Relaxed structures: Sn2Ge3SSe4

In Sn2Ge3SSe4, one Sn atom in 6 (next to 6 Se) was replaced by Al, Sb or Tl. All runs used one cell of 30 atoms, in which the atoms and the lattice relaxed.

Sn2Ge3SSe4 (Cm), relaxed in PBEsol:
{"group": "Cm", "cell": {"a": 6.914, "b": 4.003, "c": 16.824, "beta": 97.72}, "sites": [["Ge", "2a", 0.0984, 0.5, 0.8011], ["Ge", "2a", 0.2951, 0.5, 0.3883], ["Ge", "2a", 0.3976, 0, 0.1975], ["S", "2a", 0.3019, 0, 0.901], ["Se", "2a", 0.1023, 0, 0.3034], ["Se", "2a", 0.2048, 0.5, 0.1122], ["Se", "2a", 0.4058, 0.5, 0.7162], ["Se", "2a", 0.4997, 0, 0.4944], ["Sn", "2a", 0.1976, 0, 0.5945], ["Sn", "2a", 0.4968, 0.5, 0.9912]]}

Al substituting for Sn (next to 6 Se) in Sn2Ge3SSe4 (Cm), 1 in 6, relaxed in PBEsol:
30
Lattice="5.9838 -3.4548 0.0131 -0.0074 -6.9223 0.0065 1.967 -1.1357 -16.3377" pbc="T T T"
Sn 5.967 -8.063 -16.179
Sn 3.953 -4.572 -16.19
Sn 7.928 -4.596 -16.183
S 1.952 -3.436 -14.646
S 5.944 -3.431 -14.64
S 3.983 -6.917 -14.541
Ge 3.961 -9.146 -13.049
Ge 1.977 -5.759 -13.01
Ge 5.902 -5.784 -13.049
Se 2.134 -7.961 -11.482
Se 5.826 -7.981 -11.523
Se 3.962 -4.794 -11.482
Al 3.95 -6.898 -9.781
Sn 1.974 -3.444 -9.736
Sn 5.962 -3.447 -9.729
Se 3.961 -9.01 -8.226
Se 5.785 -5.851 -8.226
Se 2.124 -5.844 -8.191
Ge 2.014 -8.056 -6.428
Ge 5.979 -8.07 -6.431
Ge 3.984 -4.643 -6.428
Se 5.974 -10.361 -4.962
Se 3.976 -6.913 -4.995
Se 1.977 -3.465 -4.975
Ge 1.975 -5.758 -3.289
Ge 6.014 -5.762 -3.251
Ge 4.005 -2.331 -3.257
Se 5.973 -8.066 -1.808
Se 3.991 -4.604 -1.789
Se 1.991 -1.159 -1.796

Sb substituting for Sn (next to 6 Se) in Sn2Ge3SSe4 (Cm), 1 in 6, relaxed in PBEsol:
30
Lattice="5.9503 -3.4354 0.051 0.0212 -6.834 0.0255 1.872 -1.0808 -16.9154" pbc="T T T"
Sn 1.869 -1.086 -16.773
Sn 5.851 -7.926 -16.726
Sn 3.865 -4.499 -16.747
S 3.872 -6.784 -15.168
S 1.88 -3.36 -15.199
S 5.84 -3.372 -15.174
Ge 3.908 -9.076 -13.525
Ge 1.923 -5.658 -13.544
Ge 5.875 -5.668 -13.525
Se 1.939 -7.918 -12.066
Se 3.888 -4.542 -12.066
Se 5.852 -7.926 -12.029
Sn 1.936 -3.387 -10.09
Sn 5.892 -3.406 -10.064
Sb 3.921 -6.811 -9.991
Se 1.984 -5.693 -8.359
Se 3.939 -9.076 -8.304
Se 5.891 -5.695 -8.304
Ge 1.943 -1.134 -6.568
Ge 5.913 -7.962 -6.499
Ge 3.944 -4.538 -6.542
Se 3.95 -6.829 -5.084
Se 1.956 -3.401 -5.114
Se 5.914 -3.416 -5.088
Ge 1.976 -5.688 -3.3
Ge 5.933 -5.699 -3.295
Ge 3.942 -2.277 -3.321
Se 1.982 -7.965 -1.855
Se 3.95 -4.556 -1.855
Se 5.937 -7.975 -1.835

Tl substituting for Sn (next to 6 Se) in Sn2Ge3SSe4 (Cm), 1 in 6, relaxed in PBEsol:
30
Lattice="5.9447 -3.4322 -0.0108 -0.0399 -6.9334 -0.0054 2.0054 -1.1578 -16.6653" pbc="T T T"
Sn 1.973 -8.093 -16.554
Sn 5.935 -8.064 -16.568
Sn 3.979 -4.618 -16.554
S 3.942 -6.914 -15.072
S 1.993 -3.469 -15.024
S 5.969 -3.447 -15.029
Ge 1.968 -5.774 -13.394
Ge 5.966 -5.742 -13.394
Ge 3.979 -2.318 -13.389
Se 5.986 -8.094 -11.967
Se 3.965 -4.551 -11.976
Se 1.947 -1.181 -11.971
Tl 3.949 -6.918 -9.997
Sn 5.924 -10.366 -9.906
Sn 1.978 -3.471 -9.895
Se 1.88 -5.723 -8.16
Se 6.017 -5.698 -8.155
Se 3.966 -2.385 -8.15
Ge 5.962 -8.08 -6.511
Ge 3.975 -4.563 -6.51
Ge 1.963 -1.184 -6.504
Se 5.909 -10.362 -5.031
Se 3.947 -6.917 -4.978
Se 1.968 -3.461 -5.02
Ge 3.936 -9.179 -3.321
Ge 2 -5.792 -3.315
Ge 5.901 -5.776 -3.321
Se 5.919 -8.055 -1.85
Se 1.944 -8.073 -1.849
Se 3.947 -4.604 -1.849
